Orthorhombic Ta3V2C5 from first principles

The starting structure is that of TaC (Fm-3m), with 2/5 of the Ta replaced by V in one ordered arrangement.

PBEsol: plane-wave DFT (Quantum ESPRESSO), gave the structure
PET-MAD-S 1.6: machine-learned potential, relaxed for itself

Computing times, on virtual CPUs of a shared server
Method | k-points | One run
PBEsol (Quantum ESPRESSO) | 10×10×10 | 3 min on 16 CPUs
PET-MAD-S 1.6 | n/a | under 1 s on 1 CPU
One run is the wall time to compute the 10-atom cell from scratch, at fixed geometry with those k-points, plus any analysis of its bands, orbitals and charges, which differs between methods.

The density of states is a broadened average over interpolated bands, and can be 20% or more from the value at the Fermi level itself. The formation energy's elemental references include diamond-cubic C.

Property | PBEsol | PET-MAD-S 1.6
Formation energy (eV/atom) | −0.578 | −0.666
Volume per atom (Å³) | 10.18 | 10.32
Bulk modulus (GPa) | n/a | 247
Density of states at E_F (states/eV per atom) | 0.44 | n/a

It has no band gap in PBEsol, and the states at the Fermi level are mainly V d and Ta d.

At 0 K, PET-MAD-S 1.6 finds no imaginary vibration in a supercell of 80 atoms.

The crystal is orthorhombic (Immm). Its primitive cell in POSCAR format:
Ta3V2C5
1.0
-3.0642 0 0
0 4.344 0
1.5321 -2.172 -7.6482
C V Ta
5 2 3
Direct
0.8041 0.3041 0.6081
0.1959 0.6959 0.3919
0.5998 0.0998 0.1996
0 0.5 0
0.4002 0.9002 0.8004
0.4023 0.4023 0.8047
0.5977 0.5977 0.1953
0 0 0
0.8009 0.8009 0.6018
0.1991 0.1991 0.3982